Relaxed structures: Zr2V3Ir

In Zr2V3Ir, one V atom in 12 was replaced by Mn, Mo or Ta. All runs used one cell of 24 atoms, in which the atoms and the lattice relaxed.

Mn substituting for V in Zr2V3Ir (R-3m), 1 in 12, relaxed in r2SCAN:
{"group": "C2/m", "cell": {"a": 10.425, "b": 10.335, "c": 7.278, "beta": 90.88}, "sites": [["Ir", "4h", 0, 0.2514, 0.5], ["Ir", "4i", 0.2485, 0, 0.0027], ["Mn", "2b", 0, 0.5, 0], ["V", "2a", 0, 0, 0], ["V", "4f", 0.25, 0.25, 0.5], ["V", "8j", 0.122, 0.378, 0.2429], ["V", "8j", 0.1244, 0.1263, 0.2518], ["Zr", "4i", 0.1244, 0.5, 0.6281], ["Zr", "4i", 0.1258, 0, 0.627], ["Zr", "8j", 0.1257, 0.2508, 0.8753]]}

Mn substituting for V in Zr2V3Ir (R-3m), 1 in 12, relaxed in PBEsol:
{"group": "C2/m", "cell": {"a": 10.372, "b": 10.214, "c": 7.222, "beta": 91.33}, "sites": [["Ir", "4h", 0, 0.2512, 0.5], ["Ir", "4i", 0.2493, 0, 0.0022], ["Mn", "2b", 0, 0.5, 0], ["V", "2a", 0, 0, 0], ["V", "4f", 0.25, 0.25, 0.5], ["V", "8j", 0.1217, 0.3777, 0.2434], ["V", "8j", 0.1245, 0.126, 0.2513], ["Zr", "4i", 0.1243, 0.5, 0.6281], ["Zr", "4i", 0.1255, 0, 0.6271], ["Zr", "8j", 0.1259, 0.2508, 0.8752]]}

Mn substituting for V in Zr2V3Ir (R-3m), 1 in 12, relaxed in HSE06:
{"group": "C2/m", "cell": {"a": 10.378, "b": 10.339, "c": 7.227, "beta": 90.78}, "sites": [["Ir", "4h", 0, 0.2515, 0.5], ["Ir", "4i", 0.247, 0, 0.0041], ["Mn", "2b", 0, 0.5, 0], ["V", "2a", 0, 0, 0], ["V", "4f", 0.25, 0.25, 0.5], ["V", "8j", 0.1215, 0.3789, 0.2409], ["V", "8j", 0.124, 0.1268, 0.2527], ["Zr", "4i", 0.1246, 0.5, 0.6289], ["Zr", "4i", 0.1265, 0, 0.6265], ["Zr", "8j", 0.1259, 0.2499, 0.8751]]}

Mo substituting for V in Zr2V3Ir (R-3m), 1 in 12, relaxed in r2SCAN:
{"group": "C2/m", "cell": {"a": 10.47, "b": 10.374, "c": 7.338, "beta": 90.62}, "sites": [["Ir", "4h", 0, 0.2503, 0.5], ["Ir", "4i", 0.2449, 0, 0.0011], ["Mo", "2b", 0, 0.5, 0], ["V", "2a", 0, 0, 0], ["V", "4f", 0.25, 0.25, 0.5], ["V", "8j", 0.1244, 0.1255, 0.2514], ["V", "8j", 0.1255, 0.3748, 0.2496], ["Zr", "4i", 0.1246, 0, 0.6257], ["Zr", "4i", 0.1251, 0.5, 0.6243], ["Zr", "8j", 0.126, 0.2494, 0.8737]]}

Mo substituting for V in Zr2V3Ir (R-3m), 1 in 12, relaxed in PBEsol:
{"group": "C2/m", "cell": {"a": 10.411, "b": 10.254, "c": 7.28, "beta": 91.06}, "sites": [["Ir", "4h", 0, 0.2502, 0.5], ["Ir", "4i", 0.2454, 0, 0.0004], ["Mo", "2b", 0, 0.5, 0], ["V", "2a", 0, 0, 0], ["V", "4f", 0.25, 0.25, 0.5], ["V", "8j", 0.1245, 0.1253, 0.2513], ["V", "8j", 0.1257, 0.3746, 0.2501], ["Zr", "4i", 0.1243, 0, 0.6259], ["Zr", "4i", 0.1248, 0.5, 0.6246], ["Zr", "8j", 0.1261, 0.2494, 0.8735]]}

Mo substituting for V in Zr2V3Ir (R-3m), 1 in 12, relaxed in HSE06:
{"group": "C2/m", "cell": {"a": 10.419, "b": 10.352, "c": 7.308, "beta": 90.33}, "sites": [["Ir", "4h", 0, 0.2503, 0.5], ["Ir", "4i", 0.2441, 0, 0.0014], ["Mo", "2b", 0, 0.5, 0], ["V", "2a", 0, 0, 0], ["V", "4f", 0.25, 0.25, 0.5], ["V", "8j", 0.1245, 0.1256, 0.2517], ["V", "8j", 0.1255, 0.3751, 0.2497], ["Zr", "4i", 0.1249, 0, 0.6254], ["Zr", "4i", 0.1252, 0.5, 0.6245], ["Zr", "8j", 0.1255, 0.2495, 0.8743]]}

Ta substituting for V in Zr2V3Ir (R-3m), 1 in 12, relaxed in r2SCAN:
{"group": "C2/m", "cell": {"a": 10.464, "b": 10.398, "c": 7.384, "beta": 90.17}, "sites": [["Ir", "4h", 0, 0.2491, 0.5], ["Ir", "4i", 0.2463, 0, 0.9987], ["Ta", "2b", 0, 0.5, 0], ["V", "2a", 0, 0, 0], ["V", "4f", 0.25, 0.25, 0.5], ["V", "8j", 0.1247, 0.1244, 0.2502], ["V", "8j", 0.1276, 0.3727, 0.2554], ["Zr", "4i", 0.1239, 0, 0.6243], ["Zr", "4i", 0.1255, 0.5, 0.623], ["Zr", "8j", 0.1257, 0.2483, 0.8735]]}

Ta substituting for V in Zr2V3Ir (R-3m), 1 in 12, relaxed in PBEsol:
{"group": "C2/m", "cell": {"a": 10.41, "b": 10.278, "c": 7.32, "beta": 90.65}, "sites": [["Ir", "4h", 0, 0.2492, 0.5], ["Ir", "4i", 0.2462, 0, 0.9985], ["Ta", "2b", 0, 0.5, 0], ["V", "2a", 0, 0, 0], ["V", "4f", 0.25, 0.25, 0.5], ["V", "8j", 0.1247, 0.1244, 0.2503], ["V", "8j", 0.1281, 0.3727, 0.2555], ["Zr", "4i", 0.1235, 0, 0.6246], ["Zr", "4i", 0.1252, 0.5, 0.6233], ["Zr", "8j", 0.1259, 0.2484, 0.8732]]}

Ta substituting for V in Zr2V3Ir (R-3m), 1 in 12, relaxed in HSE06:
{"group": "C2/m", "cell": {"a": 10.414, "b": 10.371, "c": 7.358, "beta": 90.02}, "sites": [["Ir", "4h", 0, 0.2489, 0.5], ["Ir", "4i", 0.2458, 0, 0.0017], ["Ta", "2b", 0, 0.5, 0], ["V", "2a", 0, 0, 0], ["V", "4f", 0.25, 0.25, 0.5], ["V", "8j", 0.1248, 0.1243, 0.7499], ["V", "8j", 0.1276, 0.3724, 0.744], ["Zr", "4i", 0.1242, 0, 0.376], ["Zr", "4i", 0.1258, 0.5, 0.3773], ["Zr", "8j", 0.1254, 0.2482, 0.1261]]}
